Relaxed structures: Cu3VTe4

In Cu3VTe4, one V atom in 4 was replaced by Ti or W. All runs used one cell of 32 atoms, in which the atoms and the lattice relaxed.

Cu3VTe4 (P-43m), relaxed in BEEF-vdW (VASP):
{"group": "P-43m", "cell": {"a": 5.994}, "sites": [["Cu", "3c", 0, 0.5, 0.5], ["Te", "4e", 0.25, 0.25, 0.25], ["V", "1b", 0.5, 0.5, 0.5]]}

Cu3VTe4 (P-43m), relaxed in r2SCAN+D3(BJ) (our DFT code):
{"group": "P-43m", "cell": {"a": 5.834}, "sites": [["Cu", "3c", 0, 0.5, 0.5], ["Te", "4e", 0.2463, 0.2463, 0.2463], ["V", "1b", 0.5, 0.5, 0.5]]}

Cu3VTe4 (P-43m), relaxed in HSE06 (our DFT code):
{"group": "P-43m", "cell": {"a": 5.978}, "sites": [["Cu", "3c", 0, 0.5, 0.5], ["Te", "4e", 0.2552, 0.2552, 0.2552], ["V", "1b", 0.5, 0.5, 0.5]]}

Ti substituting for V in Cu3VTe4 (P-43m), 1 in 4, relaxed in r2SCAN (our DFT code):
{"group": "I-43m", "cell": {"a": 11.838}, "sites": [["Cu", "12d", 0, 0.25, 0.5], ["Cu", "12e", 0, 0, 0.2498], ["Te", "8c", 0.1286, 0.1286, 0.8714], ["Te", "24g", 0.1245, 0.1245, 0.3753], ["Ti", "2a", 0, 0, 0], ["V", "6b", 0, 0, 0.5]]}

Ti substituting for V in Cu3VTe4 (P-43m), 1 in 4, relaxed in PBEsol (our DFT code):
{"group": "I-43m", "cell": {"a": 11.614}, "sites": [["Cu", "12d", 0, 0.25, 0.5], ["Cu", "12e", 0, 0, 0.249], ["Te", "8c", 0.1314, 0.1314, 0.8686], ["Te", "24g", 0.127, 0.127, 0.3725], ["Ti", "2a", 0, 0, 0], ["V", "6b", 0, 0, 0.5]]}

Ti substituting for V in Cu3VTe4 (P-43m), 1 in 4, relaxed in BEEF-vdW (VASP):
{"group": "I-43m", "cell": {"a": 12.018}, "sites": [["Cu", "12d", 0, 0.25, 0.5], ["Cu", "12e", 0, 0, 0.2495], ["Te", "8c", 0.1283, 0.1283, 0.8717], ["Te", "24g", 0.1242, 0.1242, 0.3755], ["Ti", "2a", 0, 0, 0], ["V", "6b", 0, 0, 0.5]]}

Ti substituting for V in Cu3VTe4 (P-43m), 1 in 4, relaxed in r2SCAN+D3(BJ) (our DFT code):
{"group": "I-43m", "cell": {"a": 11.689}, "sites": [["Cu", "12d", 0, 0.25, 0.5], ["Cu", "12e", 0, 0, 0.2492], ["Te", "8c", 0.1305, 0.1305, 0.8695], ["Te", "24g", 0.1261, 0.1261, 0.3735], ["Ti", "2a", 0, 0, 0], ["V", "6b", 0, 0, 0.5]]}

W substituting for V in Cu3VTe4 (P-43m), 1 in 4, spin-polarized, relaxed in r2SCAN (our DFT code):
{"group": "I-43m", "cell": {"a": 11.814}, "sites": [["Cu", "12d", 0, 0.25, 0.5], ["Cu", "12e", 0, 0, 0.2494], ["Te", "8c", 0.1271, 0.1271, 0.8729], ["Te", "24g", 0.1257, 0.3742, 0.6258], ["V", "6b", 0, 0, 0.5], ["W", "2a", 0, 0, 0]]}

W substituting for V in Cu3VTe4 (P-43m), 1 in 4, spin-polarized, relaxed in PBEsol (our DFT code):
{"group": "I-43m", "cell": {"a": 11.591}, "sites": [["Cu", "12d", 0, 0.25, 0.5], ["Cu", "12e", 0, 0, 0.2498], ["Te", "8c", 0.13, 0.13, 0.87], ["Te", "24g", 0.1281, 0.3718, 0.6282], ["V", "6b", 0, 0, 0.5], ["W", "2a", 0, 0, 0]]}

W substituting for V in Cu3VTe4 (P-43m), 1 in 4, spin-polarized, relaxed in BEEF-vdW (VASP):
{"group": "I-43m", "cell": {"a": 11.996}, "sites": [["Cu", "12d", 0, 0.25, 0.5], ["Cu", "12e", 0, 0, 0.25], ["Te", "8c", 0.1267, 0.1267, 0.8733], ["Te", "24g", 0.1253, 0.3746, 0.6254], ["V", "6b", 0, 0, 0.5], ["W", "2a", 0, 0, 0]]}

W substituting for V in Cu3VTe4 (P-43m), 1 in 4, spin-polarized, relaxed in r2SCAN+D3(BJ) (our DFT code):
{"group": "I-43m", "cell": {"a": 11.67}, "sites": [["Cu", "12d", 0, 0.25, 0.5], ["Cu", "12e", 0, 0, 0.2494], ["Te", "8c", 0.1289, 0.1289, 0.8711], ["Te", "24g", 0.1273, 0.3726, 0.6274], ["V", "6b", 0, 0, 0.5], ["W", "2a", 0, 0, 0]]}
